Relaxed structures: TaWNi6

Biaxial strain was applied to TaWNi6 in the (0001) plane. Positive strain is tensile. The atoms and the rest of the lattice relaxed, so that the only stress is the imposed one.

TaWNi6 (P-6m2), relaxed in r2SCAN (VASP):
{"group": "P-6m2", "cell": {"a": 5.055, "c": 4.272}, "sites": [["Ni", "3j", 0.1706, 0.3412, 0], ["Ni", "3k", 0, 0.5, 0.5], ["Ta", "1b", 0, 0, 0.5], ["W", "1e", "2/3", "1/3", 0]]}

TaWNi6 (P-6m2), -0.8% biaxial strain in the (0001) plane, relaxed in r2SCAN (VASP):
{"group": "P-6m2", "cell": {"a": 5.015, "c": 4.296}, "sites": [["Ni", "3j", 0.1703, 0.3406, 0], ["Ni", "3k", 0.0005, 0.5002, 0.5], ["Ta", "1b", 0, 0, 0.5], ["W", "1e", "2/3", "1/3", 0]]}

TaWNi6 (P-6m2), -0.8% biaxial strain in the (0001) plane, relaxed in PBEsol (VASP):
{"group": "P-6m2", "cell": {"a": 5.001, "c": 4.276}, "sites": [["Ni", "3j", 0.1701, 0.3401, 0], ["Ni", "3k", 0, 0.5, 0.5], ["Ta", "1b", 0, 0, 0.5], ["W", "1e", "2/3", "1/3", 0]]}

TaWNi6 (P-6m2), -1.6% biaxial strain in the (0001) plane, relaxed in r2SCAN (VASP):
{"group": "P-6m2", "cell": {"a": 4.974, "c": 4.32}, "sites": [["Ni", "3j", 0.1701, 0.3401, 0], ["Ni", "3k", 0.0008, 0.5004, 0.5], ["Ta", "1b", 0, 0, 0.5], ["W", "1e", "2/3", "1/3", 0]]}

TaWNi6 (P-6m2), -1.6% biaxial strain in the (0001) plane, relaxed in PBEsol (VASP):
{"group": "P-6m2", "cell": {"a": 4.96, "c": 4.3}, "sites": [["Ni", "3j", 0.1698, 0.3397, 0], ["Ni", "3k", 0.0004, 0.5002, 0.5], ["Ta", "1b", 0, 0, 0.5], ["W", "1e", "2/3", "1/3", 0]]}

TaWNi6 (P-6m2), -2.4% biaxial strain in the (0001) plane, relaxed in r2SCAN (VASP):
{"group": "P-6m2", "cell": {"a": 4.934, "c": 4.344}, "sites": [["Ni", "3j", 0.1699, 0.3397, 0], ["Ni", "3k", 0.0011, 0.5006, 0.5], ["Ta", "1b", 0, 0, 0.5], ["W", "1e", "2/3", "1/3", 0]]}

TaWNi6 (P-6m2), -2.4% biaxial strain in the (0001) plane, relaxed in PBEsol (VASP):
{"group": "P-6m2", "cell": {"a": 4.92, "c": 4.324}, "sites": [["Ni", "3j", 0.1696, 0.3393, 0], ["Ni", "3k", 0.0008, 0.5004, 0.5], ["Ta", "1b", 0, 0, 0.5], ["W", "1e", "2/3", "1/3", 0]]}

TaWNi6 (P-6m2), -2.4% biaxial strain in the (0001) plane, other dimensions held, relaxed in r2SCAN (VASP):
{"group": "P-6m2", "cell": {"a": 4.934, "c": 4.272}, "sites": [["Ni", "3j", 0.1703, 0.3406, 0], ["Ni", "3k", 0.0015, 0.5008, 0.5], ["Ta", "1b", 0, 0, 0.5], ["W", "1e", "2/3", "1/3", 0]]}

TaWNi6 (P-6m2), -2.4% biaxial strain in the (0001) plane, other dimensions held, relaxed in PBEsol (VASP):
{"group": "P-6m2", "cell": {"a": 4.92, "c": 4.252}, "sites": [["Ni", "3j", 0.1701, 0.3401, 0], ["Ni", "3k", 0.0012, 0.5006, 0.5], ["Ta", "1b", 0, 0, 0.5], ["W", "1e", "2/3", "1/3", 0]]}
